Relaxed structures: Al3GaC2O2

A uniaxial stress strained Al3GaC2O2 along [010]. Positive strain is tensile. Indices refer to the conventional cell of the ordered crystal (Fmm2). On the tetragonal axes of the simpler crystal in which Ga and Al aren't told apart, [010] is of the type <100>. The atoms and the rest of the lattice relaxed, so that the only stress is the imposed one.

Al3GaC2O2 (Fmm2), relaxed in r2SCAN (our DFT code):
{"group": "Fmm2", "cell": {"a": 6.555, "b": 6.626, "c": 8.41}, "sites": [["Al", "4a", 0, 0, 0.3765], ["Al", "8b", 0.25, 0.25, 0.1292], ["C", "8d", 0.2418, 0, 0.2486], ["Ga", "4a", 0, 0, 0.8527], ["O", "8c", 0, 0.2352, 0.5076]]}

Al3GaC2O2 (Fmm2), relaxed in r2SCAN+SOC (our DFT code):
{"group": "Fmm2", "cell": {"a": 6.555, "b": 6.627, "c": 8.41}, "sites": [["Al", "4a", 0, 0, 0.3766], ["Al", "8b", 0.25, 0.25, 0.1292], ["C", "8d", 0.2418, 0, 0.2486], ["Ga", "4a", 0, 0, 0.8526], ["O", "8c", 0, 0.2352, 0.5076]]}

Al3GaC2O2 (Fmm2), relaxed in LDA (CP2K):
{"group": "Fmm2", "cell": {"a": 6.514, "b": 6.562, "c": 8.312}, "sites": [["Al", "4a", 0, 0, 0.3753], ["Al", "8b", 0.25, 0.25, 0.1295], ["C", "8d", 0.242, 0, 0.2485], ["Ga", "4a", 0, 0, 0.8544], ["O", "8c", 0, 0.2363, 0.5071]]}

Al3GaC2O2 (Fmm2), -1.6% uniaxial strain along [010], relaxed in r2SCAN (our DFT code):
{"group": "Fmm2", "cell": {"a": 6.521, "b": 6.549, "c": 8.495}, "sites": [["Al", "4a", 0, 0, 0.1246], ["Al", "8b", 0.25, 0.25, 0.371], ["C", "8c", 0, 0.242, 0.2506], ["Ga", "4a", 0, 0, 0.6472], ["O", "8d", 0.2361, 0, 0.9925]]}

Al3GaC2O2 (Fmm2), -1.6% uniaxial strain along [010], relaxed in PBEsol (our DFT code):
{"group": "Fmm2", "cell": {"a": 6.539, "b": 6.578, "c": 8.454}, "sites": [["Al", "4a", 0, 0, 0.1246], ["Al", "8b", 0.25, 0.25, 0.3714], ["C", "8c", 0, 0.2425, 0.2503], ["Ga", "4a", 0, 0, 0.6467], ["O", "8d", 0.2372, 0, 0.9926]]}

Al3GaC2O2 (Fmm2), -1.6% uniaxial strain along [010], relaxed in r2SCAN+SOC (our DFT code):
{"group": "Fmm2", "cell": {"a": 6.521, "b": 6.549, "c": 8.495}, "sites": [["Al", "4a", 0, 0, 0.1246], ["Al", "8b", 0.25, 0.25, 0.371], ["C", "8c", 0, 0.242, 0.2506], ["Ga", "4a", 0, 0, 0.6472], ["O", "8d", 0.2361, 0, 0.9925]]}

Al3GaC2O2 (Fmm2), -1.6% uniaxial strain along [010], relaxed in SCAN+rVV10 (VASP):
{"group": "Fmm2", "cell": {"a": 6.513, "b": 6.537, "c": 8.455}, "sites": [["Al", "4a", 0, 0, 0.1244], ["Al", "8b", 0.25, 0.25, 0.3713], ["C", "8c", 0, 0.2417, 0.2508], ["Ga", "4a", 0, 0, 0.6468], ["O", "8d", 0.2358, 0, 0.9923]]}

Al3GaC2O2 (Fmm2), -1.6% uniaxial strain along [010], relaxed in HISS (our DFT code):
{"group": "Fmm2", "cell": {"a": 6.476, "b": 6.52, "c": 8.441}, "sites": [["Al", "4a", 0, 0, 0.1253], ["Al", "8b", 0.25, 0.25, 0.3711], ["C", "8c", 0, 0.2429, 0.2503], ["Ga", "4a", 0, 0, 0.6457], ["O", "8d", 0.2375, 0, 0.9932]]}

Al3GaC2O2 (Fmm2), -1.6% uniaxial strain along [010], relaxed in HSE06 (our DFT code):
{"group": "Fmm2", "cell": {"a": 6.518, "b": 6.555, "c": 8.468}, "sites": [["Al", "4a", 0, 0, 0.1247], ["Al", "8b", 0.25, 0.25, 0.3713], ["C", "8c", 0, 0.2422, 0.2505], ["Ga", "4a", 0, 0, 0.6461], ["O", "8d", 0.2367, 0, 0.9928]]}

Al3GaC2O2 (Fmm2), -1.6% uniaxial strain along [010], relaxed in LDA (CP2K):
{"group": "Fmm2", "cell": {"a": 6.457, "b": 6.508, "c": 8.4}, "sites": [["Al", "4a", 0, 0, 0.1258], ["Al", "8b", 0.25, 0.25, 0.3708], ["C", "8c", 0, 0.242, 0.2506], ["Ga", "4a", 0, 0, 0.6458], ["O", "8d", 0.237, 0, 0.9928]]}

Al3GaC2O2 (Fmm2), -0.8% uniaxial strain along [010], relaxed in r2SCAN (our DFT code):
{"group": "Fmm2", "cell": {"a": 6.552, "b": 6.574, "c": 8.452}, "sites": [["Al", "4a", 0, 0, 0.3759], ["Al", "8b", 0.25, 0.25, 0.1291], ["C", "8d", 0.2419, 0, 0.249], ["Ga", "4a", 0, 0, 0.8528], ["O", "8c", 0, 0.2357, 0.5075]]}

Al3GaC2O2 (Fmm2), -0.8% uniaxial strain along [010], relaxed in PBEsol (our DFT code):
{"group": "Fmm2", "cell": {"a": 6.581, "b": 6.592, "c": 8.407}, "sites": [["Al", "4a", 0, 0, 0.376], ["Al", "8b", 0.25, 0.25, 0.1287], ["C", "8d", 0.2425, 0, 0.2493], ["Ga", "4a", 0, 0, 0.8534], ["O", "8c", 0, 0.2368, 0.5073]]}

Al3GaC2O2 (Fmm2), -0.8% uniaxial strain along [010], relaxed in r2SCAN+SOC (our DFT code):
{"group": "Fmm2", "cell": {"a": 6.552, "b": 6.574, "c": 8.453}, "sites": [["Al", "4a", 0, 0, 0.376], ["Al", "8b", 0.25, 0.25, 0.1291], ["C", "8d", 0.2419, 0, 0.249], ["Ga", "4a", 0, 0, 0.8527], ["O", "8c", 0, 0.2357, 0.5075]]}

Al3GaC2O2 (Fmm2), -0.8% uniaxial strain along [010], relaxed in SCAN+rVV10 (VASP):
{"group": "Fmm2", "cell": {"a": 6.542, "b": 6.566, "c": 8.41}, "sites": [["Al", "4a", 0, 0, 0.3763], ["Al", "8b", 0.25, 0.25, 0.1288], ["C", "8d", 0.2415, 0, 0.2488], ["Ga", "4a", 0, 0, 0.8528], ["O", "8c", 0, 0.2352, 0.5078]]}

Al3GaC2O2 (Fmm2), -0.8% uniaxial strain along [010], relaxed in HISS (our DFT code):
{"group": "Fmm2", "cell": {"a": 6.524, "b": 6.529, "c": 8.398}, "sites": [["Al", "4a", 0, 0, 0.3753], ["Al", "8b", 0.25, 0.25, 0.129], ["C", "8d", 0.2428, 0, 0.2493], ["Ga", "4a", 0, 0, 0.8543], ["O", "8c", 0, 0.237, 0.5069]]}

Al3GaC2O2 (Fmm2), -0.8% uniaxial strain along [010], relaxed in HSE06 (our DFT code):
{"group": "Fmm2", "cell": {"a": 6.558, "b": 6.571, "c": 8.424}, "sites": [["Al", "4a", 0, 0, 0.3759], ["Al", "8b", 0.25, 0.25, 0.1288], ["C", "8d", 0.2422, 0, 0.249], ["Ga", "4a", 0, 0, 0.8539], ["O", "8c", 0, 0.2363, 0.5072]]}

Al3GaC2O2 (Fmm2), -0.8% uniaxial strain along [010], relaxed in LDA (CP2K):
{"group": "Fmm2", "cell": {"a": 6.509, "b": 6.511, "c": 8.356}, "sites": [["Al", "4a", 0, 0, 0.1252], ["Al", "8b", 0.25, 0.25, 0.3706], ["C", "8c", 0, 0.242, 0.251], ["Ga", "4a", 0, 0, 0.6457], ["O", "8d", 0.2367, 0, 0.9929]]}

Al3GaC2O2 (Fmm2), +0.8% uniaxial strain along [010], relaxed in r2SCAN (our DFT code):
{"group": "Fmm2", "cell": {"a": 6.557, "b": 6.68, "c": 8.367}, "sites": [["Al", "4a", 0, 0, 0.3772], ["Al", "8b", 0.25, 0.25, 0.1293], ["C", "8d", 0.2417, 0, 0.2482], ["Ga", "4a", 0, 0, 0.8525], ["O", "8c", 0, 0.2347, 0.5077]]}

Al3GaC2O2 (Fmm2), +0.8% uniaxial strain along [010], relaxed in PBEsol (our DFT code):
{"group": "Fmm2", "cell": {"a": 6.587, "b": 6.699, "c": 8.314}, "sites": [["Al", "4a", 0, 0, 0.3772], ["Al", "8b", 0.25, 0.25, 0.129], ["C", "8d", 0.2423, 0, 0.2484], ["Ga", "4a", 0, 0, 0.8534], ["O", "8c", 0, 0.236, 0.5074]]}

Al3GaC2O2 (Fmm2), +0.8% uniaxial strain along [010], relaxed in r2SCAN+SOC (our DFT code):
{"group": "Fmm2", "cell": {"a": 6.557, "b": 6.68, "c": 8.368}, "sites": [["Al", "4a", 0, 0, 0.3772], ["Al", "8b", 0.25, 0.25, 0.1293], ["C", "8d", 0.2417, 0, 0.2482], ["Ga", "4a", 0, 0, 0.8525], ["O", "8c", 0, 0.2347, 0.5077]]}

Al3GaC2O2 (Fmm2), +0.8% uniaxial strain along [010], relaxed in SCAN+rVV10 (VASP):
{"group": "Fmm2", "cell": {"a": 6.548, "b": 6.672, "c": 8.315}, "sites": [["Al", "4a", 0, 0, 0.3773], ["Al", "8b", 0.25, 0.25, 0.129], ["C", "8d", 0.2415, 0, 0.2479], ["Ga", "4a", 0, 0, 0.8534], ["O", "8c", 0, 0.2344, 0.5078]]}

Al3GaC2O2 (Fmm2), +0.8% uniaxial strain along [010], relaxed in HISS (our DFT code):
{"group": "Fmm2", "cell": {"a": 6.53, "b": 6.634, "c": 8.309}, "sites": [["Al", "4a", 0, 0, 0.3765], ["Al", "8b", 0.25, 0.25, 0.1292], ["C", "8d", 0.2427, 0, 0.2485], ["Ga", "4a", 0, 0, 0.8541], ["O", "8c", 0, 0.2361, 0.507]]}

Al3GaC2O2 (Fmm2), +0.8% uniaxial strain along [010], relaxed in HSE06 (our DFT code):
{"group": "Fmm2", "cell": {"a": 6.564, "b": 6.677, "c": 8.335}, "sites": [["Al", "4a", 0, 0, 0.3771], ["Al", "8b", 0.25, 0.25, 0.129], ["C", "8d", 0.242, 0, 0.2482], ["Ga", "4a", 0, 0, 0.8538], ["O", "8c", 0, 0.2354, 0.5073]]}

Al3GaC2O2 (Fmm2), +0.8% uniaxial strain along [010], relaxed in LDA (CP2K):
{"group": "Fmm2", "cell": {"a": 6.517, "b": 6.614, "c": 8.268}, "sites": [["Al", "4a", 0, 0, 0.3759], ["Al", "8b", 0.25, 0.25, 0.1297], ["C", "8d", 0.2419, 0, 0.2481], ["Ga", "4a", 0, 0, 0.8544], ["O", "8c", 0, 0.236, 0.5071]]}

Al3GaC2O2 (Fmm2), +1.6% uniaxial strain along [010], relaxed in r2SCAN (our DFT code):
{"group": "Fmm2", "cell": {"a": 6.56, "b": 6.733, "c": 8.325}, "sites": [["Al", "4a", 0, 0, 0.3778], ["Al", "8b", 0.25, 0.25, 0.1294], ["C", "8d", 0.2416, 0, 0.2478], ["Ga", "4a", 0, 0, 0.8523], ["O", "8c", 0, 0.2341, 0.5078]]}

Al3GaC2O2 (Fmm2), +1.6% uniaxial strain along [010], relaxed in PBEsol (our DFT code):
{"group": "Fmm2", "cell": {"a": 6.59, "b": 6.752, "c": 8.267}, "sites": [["Al", "4a", 0, 0, 0.3779], ["Al", "8b", 0.25, 0.25, 0.1291], ["C", "8d", 0.2422, 0, 0.2479], ["Ga", "4a", 0, 0, 0.8533], ["O", "8c", 0, 0.2357, 0.5074]]}

Al3GaC2O2 (Fmm2), +1.6% uniaxial strain along [010], relaxed in r2SCAN+SOC (our DFT code):
{"group": "Fmm2", "cell": {"a": 6.56, "b": 6.733, "c": 8.325}, "sites": [["Al", "4a", 0, 0, 0.3778], ["Al", "8b", 0.25, 0.25, 0.1294], ["C", "8d", 0.2416, 0, 0.2478], ["Ga", "4a", 0, 0, 0.8523], ["O", "8c", 0, 0.2341, 0.5078]]}

Al3GaC2O2 (Fmm2), +1.6% uniaxial strain along [010], relaxed in SCAN+rVV10 (VASP):
{"group": "Fmm2", "cell": {"a": 6.55, "b": 6.725, "c": 8.276}, "sites": [["Al", "4a", 0, 0, 0.378], ["Al", "8b", 0.25, 0.25, 0.1291], ["C", "8d", 0.2413, 0, 0.2475], ["Ga", "4a", 0, 0, 0.853], ["O", "8c", 0, 0.2338, 0.5079]]}

Al3GaC2O2 (Fmm2), +1.6% uniaxial strain along [010], relaxed in HISS (our DFT code):
{"group": "Fmm2", "cell": {"a": 6.533, "b": 6.687, "c": 8.265}, "sites": [["Al", "4a", 0, 0, 0.3771], ["Al", "8b", 0.25, 0.25, 0.1293], ["C", "8d", 0.2426, 0, 0.2481], ["Ga", "4a", 0, 0, 0.854], ["O", "8c", 0, 0.2357, 0.507]]}

Al3GaC2O2 (Fmm2), +1.6% uniaxial strain along [010], relaxed in HSE06 (our DFT code):
{"group": "Fmm2", "cell": {"a": 6.567, "b": 6.73, "c": 8.29}, "sites": [["Al", "4a", 0, 0, 0.3778], ["Al", "8b", 0.25, 0.25, 0.1291], ["C", "8d", 0.2419, 0, 0.2478], ["Ga", "4a", 0, 0, 0.8537], ["O", "8c", 0, 0.2349, 0.5074]]}

Al3GaC2O2 (Fmm2), +1.6% uniaxial strain along [010], relaxed in LDA (CP2K):
{"group": "Fmm2", "cell": {"a": 6.519, "b": 6.667, "c": 8.223}, "sites": [["Al", "4a", 0, 0, 0.3765], ["Al", "8b", 0.25, 0.25, 0.1298], ["C", "8d", 0.2418, 0, 0.2477], ["Ga", "4a", 0, 0, 0.8544], ["O", "8c", 0, 0.2356, 0.5071]]}

Al3GaC2O2 (Fmm2), +1.6% uniaxial strain along [010], other dimensions held, relaxed in r2SCAN (our DFT code):
{"group": "Fmm2", "cell": {"a": 6.555, "b": 6.733, "c": 8.41}, "sites": [["Al", "4a", 0, 0, 0.3778], ["Al", "8b", 0.25, 0.25, 0.1297], ["C", "8d", 0.2412, 0, 0.2478], ["Ga", "4a", 0, 0, 0.8513], ["O", "8c", 0, 0.2335, 0.508]]}

Al3GaC2O2 (Fmm2), +1.6% uniaxial strain along [010], other dimensions held, relaxed in PBEsol (our DFT code):
{"group": "Fmm2", "cell": {"a": 6.584, "b": 6.752, "c": 8.361}, "sites": [["Al", "4a", 0, 0, 0.3778], ["Al", "8b", 0.25, 0.25, 0.1294], ["C", "8d", 0.2419, 0, 0.2479], ["Ga", "4a", 0, 0, 0.8524], ["O", "8c", 0, 0.235, 0.5076]]}

Al3GaC2O2 (Fmm2), +1.6% uniaxial strain along [010], other dimensions held, relaxed in r2SCAN+SOC (our DFT code):
{"group": "Fmm2", "cell": {"a": 6.555, "b": 6.733, "c": 8.41}, "sites": [["Al", "4a", 0, 0, 0.3778], ["Al", "8b", 0.25, 0.25, 0.1297], ["C", "8d", 0.2412, 0, 0.2478], ["Ga", "4a", 0, 0, 0.8513], ["O", "8c", 0, 0.2335, 0.508]]}

Al3GaC2O2 (Fmm2), +1.6% uniaxial strain along [010], other dimensions held, relaxed in SCAN+rVV10 (VASP):
{"group": "Fmm2", "cell": {"a": 6.545, "b": 6.725, "c": 8.361}, "sites": [["Al", "4a", 0, 0, 0.378], ["Al", "8b", 0.25, 0.25, 0.1294], ["C", "8d", 0.241, 0, 0.2475], ["Ga", "4a", 0, 0, 0.852], ["O", "8c", 0, 0.2331, 0.5082]]}

Al3GaC2O2 (Fmm2), +1.6% uniaxial strain along [010], other dimensions held, relaxed in HISS (our DFT code):
{"group": "Fmm2", "cell": {"a": 6.526, "b": 6.687, "c": 8.355}, "sites": [["Al", "4a", 0, 0, 0.3771], ["Al", "8b", 0.25, 0.25, 0.1296], ["C", "8d", 0.2423, 0, 0.2481], ["Ga", "4a", 0, 0, 0.853], ["O", "8c", 0, 0.2351, 0.5072]]}

Al3GaC2O2 (Fmm2), +1.6% uniaxial strain along [010], other dimensions held, relaxed in HSE06 (our DFT code):
{"group": "Fmm2", "cell": {"a": 6.561, "b": 6.73, "c": 8.38}, "sites": [["Al", "4a", 0, 0, 0.3777], ["Al", "8b", 0.25, 0.25, 0.1294], ["C", "8d", 0.2416, 0, 0.2478], ["Ga", "4a", 0, 0, 0.8527], ["O", "8c", 0, 0.2343, 0.5076]]}

Al3GaC2O2 (Fmm2), +1.6% uniaxial strain along [010], other dimensions held, relaxed in LDA (CP2K):
{"group": "Fmm2", "cell": {"a": 6.514, "b": 6.667, "c": 8.312}, "sites": [["Al", "4a", 0, 0, 0.3764], ["Al", "8b", 0.25, 0.25, 0.1301], ["C", "8d", 0.2416, 0, 0.2477], ["Ga", "4a", 0, 0, 0.8537], ["O", "8c", 0, 0.2351, 0.5072]]}
